Relaxed structures: PtAuAl4

In PtAuAl4, one Al atom in 16 was replaced by Cd or Pb. All runs used one cell of 24 atoms, in which the atoms and the lattice relaxed.

PtAuAl4 (P4/mmm), relaxed in r2SCAN (VASP):
{"group": "P4/mmm", "cell": {"a": 4.197, "c": 6.0}, "sites": [["Al", "4i", 0, 0.5, 0.2402], ["Au", "1d", 0.5, 0.5, 0.5], ["Pt", "1a", 0, 0, 0]]}

PtAuAl4 (P4/mmm), relaxed in PBEsol (VASP):
{"group": "P4/mmm", "cell": {"a": 4.195, "c": 5.989}, "sites": [["Al", "4i", 0, 0.5, 0.2407], ["Au", "1d", 0.5, 0.5, 0.5], ["Pt", "1a", 0, 0, 0]]}

Cd substituting for Al in PtAuAl4 (P4/mmm), 1 in 16, relaxed in r2SCAN (VASP):
24
Lattice="0 8.4496 0 -8.4491 0 0 4.2246 4.2248 6.0219" pbc="T T T"
Al -4.225 2.112 1.418
Al -6.325 4.241 1.436
Al -2.124 4.241 1.436
Al -4.225 6.337 1.442
Al -6.325 8.434 1.436
Al -2.124 8.434 1.436
Cd 0 2.112 1.516
Al 0 6.337 1.465
Au -6.334 6.337 3.009
Au -2.115 6.337 3.009
Au -6.238 10.562 3.069
Au -2.211 10.562 3.069
Al -2.102 4.239 4.573
Al 2.102 4.239 4.573
Al -4.225 6.337 4.569
Al 0 6.337 4.567
Al -2.102 8.435 4.573
Al 2.102 8.435 4.573
Al -4.225 10.562 4.596
Al 0 10.562 4.591
Pt 0 4.227 6.013
Pt 0 8.448 6.013
Pt -4.225 8.526 5.964
Pt -4.225 12.598 5.964

Cd substituting for Al in PtAuAl4 (P4/mmm), 1 in 16, relaxed in PBEsol (VASP):
24
Lattice="0 8.4403 0 -8.4333 0 0 4.2166 4.2201 6.0112" pbc="T T T"
Al -4.217 2.11 1.419
Al -6.321 4.228 1.438
Al -2.113 4.228 1.438
Al -4.217 6.33 1.442
Al -6.321 8.433 1.438
Al -2.113 8.433 1.438
Cd 0 2.11 1.511
Al 0 6.33 1.462
Au -6.322 6.33 3.003
Au -2.111 6.33 3.003
Au -6.23 10.55 3.061
Au -2.203 10.55 3.061
Al -2.098 4.233 4.561
Al 2.098 4.233 4.561
Al -4.217 6.33 4.569
Al 0 6.33 4.558
Al -2.098 8.427 4.561
Al 2.098 8.427 4.561
Al -4.217 10.55 4.583
Al 0 10.55 4.571
Pt 0 4.221 6.003
Pt 0 8.439 6.003
Pt -4.217 8.514 5.955
Pt -4.217 12.587 5.955

Pb substituting for Al in PtAuAl4 (P4/mmm), 1 in 16, relaxed in r2SCAN (VASP):
24
Lattice="0 8.4631 0 -8.4788 0 0 4.2394 4.2315 6.0659" pbc="T T T"
Al -4.239 2.116 1.419
Al -6.311 4.288 1.436
Al -2.168 4.288 1.436
Al -6.311 8.406 1.436
Al -2.168 8.406 1.436
Pb 0 2.116 1.542
Al -4.239 6.347 1.457
Al 0 6.347 1.465
Au -2.114 6.347 3.032
Au 2.114 6.347 3.032
Au -6.225 10.579 3.11
Au -2.254 10.579 3.11
Al -4.239 6.347 4.546
Al -2.118 4.246 4.611
Al 2.118 4.246 4.611
Al 0 6.347 4.596
Al -2.118 8.448 4.611
Al 2.118 8.448 4.611
Al -4.239 10.579 4.646
Al 0 10.579 4.668
Pt 0 4.236 6.045
Pt -4.239 8.536 6.01
Pt 0 8.459 6.045
Pt -4.239 12.622 6.01

Pb substituting for Al in PtAuAl4 (P4/mmm), 1 in 16, relaxed in PBEsol (VASP):
24
Lattice="0 8.4561 0 -8.4733 0 0 4.2367 4.2281 6.0506" pbc="T T T"
Al -4.237 2.114 1.419
Al -6.31 4.279 1.438
Al -2.163 4.279 1.438
Al -6.31 8.405 1.438
Al -2.163 8.405 1.438
Pb 0 2.114 1.539
Al -4.237 6.342 1.456
Al 0 6.342 1.466
Au -2.113 6.342 3.024
Au 2.113 6.342 3.024
Au -6.223 10.57 3.099
Au -2.251 10.57 3.099
Al -4.237 6.342 4.538
Al -2.116 4.242 4.596
Al 2.116 4.242 4.596
Al 0 6.342 4.58
Al -2.116 8.442 4.596
Al 2.116 8.442 4.596
Al -4.237 10.57 4.631
Al 0 10.57 4.646
Pt 0 4.232 6.03
Pt -4.237 8.527 5.996
Pt 0 8.452 6.03
Pt -4.237 12.613 5.996
